Relaxed structures: TaNbTc2

The outermost plane of Ta on both faces of a (110) film of TaNbTc2 was replaced by Ti, Zr or Hf. The film has 16 atoms in its cell. They relaxed, at the in-plane lattice that an earlier step gave it.

A (110) film of TaNbTc2, about 9 Å thick, relaxed in PBE (VASP):
16
Lattice="4.5026 0 0 0 6.3677 0 0 0 19.7539" pbc="T T F"
Nb 2.251 0 6.524
Tc 0 1.602 6.629
Ta 2.251 3.184 6.553
Tc 0 4.766 6.629
Ta 0 0 8.724
Nb 0 3.184 8.726
Tc 2.251 1.593 8.754
Tc 2.251 4.775 8.754
Nb 2.251 0 11.028
Tc 0 1.591 11
Ta 2.251 3.184 11.03
Tc 0 4.777 11
Tc 2.251 1.582 13.125
Tc 2.251 4.786 13.125
Ta 0 0 13.201
Nb 0 3.184 13.23

A (110) film of TaNbTc2, about 9 Å thick, with Ti for the outermost Ta, relaxed in PBE (VASP):
16
Lattice="4.5026 0 0 0 6.3677 0 0 0 19.7019" pbc="T T F"
Nb 2.251 0 6.555
Tc 0 1.599 6.614
Ti 2.251 3.184 6.568
Tc 0 4.769 6.614
Ta 0 0 8.707
Tc 2.251 1.594 8.728
Nb 0 3.184 8.691
Tc 2.251 4.774 8.728
Nb 2.251 0 11.011
Tc 0 1.59 10.974
Ta 2.251 3.184 10.995
Tc 0 4.778 10.974
Ti 0 0 13.134
Tc 2.251 1.585 13.088
Nb 0 3.184 13.147
Tc 2.251 4.783 13.088

A (110) film of TaNbTc2, about 9 Å thick, with Zr for the outermost Ta, relaxed in PBE (VASP):
16
Lattice="4.5026 0 0 0 6.3677 0 0 0 19.7019" pbc="T T F"
Zr 2.251 3.184 6.317
Nb 2.251 0 6.555
Tc 0 1.536 6.598
Tc 0 4.832 6.598
Ta 0 0 8.735
Tc 2.251 1.59 8.738
Nb 0 3.184 8.669
Tc 2.251 4.778 8.738
Nb 2.251 0 11.033
Tc 0 1.594 10.963
Ta 2.251 3.184 10.967
Tc 0 4.774 10.963
Tc 2.251 1.648 13.104
Nb 0 3.184 13.147
Tc 2.251 4.72 13.104
Zr 0 0 13.385

A (110) film of TaNbTc2, about 9 Å thick, with Hf for the outermost Ta, relaxed in PBE (VASP):
16
Lattice="4.5026 0 0 0 6.3677 0 0 0 19.7019" pbc="T T F"
Hf 2.251 3.184 6.377
Nb 2.251 0 6.55
Tc 0 1.545 6.593
Tc 0 4.823 6.593
Ta 0 0 8.727
Tc 2.251 1.591 8.739
Nb 0 3.184 8.672
Tc 2.251 4.777 8.739
Nb 2.251 0 11.03
Tc 0 1.593 10.963
Ta 2.251 3.184 10.975
Tc 0 4.775 10.963
Tc 2.251 1.639 13.109
Tc 2.251 4.729 13.109
Nb 0 3.184 13.152
Hf 0 0 13.325
